Relaxed structures: FeCo7

Biaxial strain was applied to FeCo7 in the (010) plane. Positive strain is tensile. The atoms and the rest of the lattice relaxed, so that the only stress is the imposed one.

FeCo7 (Fmmm), -1% biaxial strain in the (010) plane, spin-polarized, relaxed in PBE (Quantum ESPRESSO):
{"group": "Fmmm", "cell": {"a": 4.944, "b": 7.145, "c": 9.909}, "sites": [["Co", "4b", 0, 0, 0.5], ["Co", "8i", 0, 0, 0.2525], ["Co", "16j", 0.25, 0.25, 0.1265], ["Fe", "4a", 0, 0, 0]]}

FeCo7 (Fmmm), -2% biaxial strain in the (010) plane, spin-polarized, relaxed in PBE (Quantum ESPRESSO):
{"group": "Fmmm", "cell": {"a": 4.894, "b": 7.23, "c": 9.809}, "sites": [["Co", "4b", 0, 0, 0.5], ["Co", "8i", 0, 0, 0.2525], ["Co", "16j", 0.25, 0.25, 0.1264], ["Fe", "4a", 0, 0, 0]]}

FeCo7 (Fmmm), -3% biaxial strain in the (010) plane, spin-polarized, relaxed in PBE (Quantum ESPRESSO):
{"group": "Fmmm", "cell": {"a": 4.844, "b": 7.316, "c": 9.709}, "sites": [["Co", "4b", 0, 0, 0.5], ["Co", "8i", 0, 0, 0.2525], ["Co", "16j", 0.25, 0.25, 0.1263], ["Fe", "4a", 0, 0, 0]]}

FeCo7 (Fmmm), -3% biaxial strain in the (010) plane, other dimensions held, spin-polarized, relaxed in PBE (Quantum ESPRESSO):
{"group": "Fmmm", "cell": {"a": 4.844, "b": 7.057, "c": 9.709}, "sites": [["Co", "4b", 0, 0, 0.5], ["Co", "8i", 0, 0, 0.2522], ["Co", "16j", 0.25, 0.25, 0.1263], ["Fe", "4a", 0, 0, 0]]}
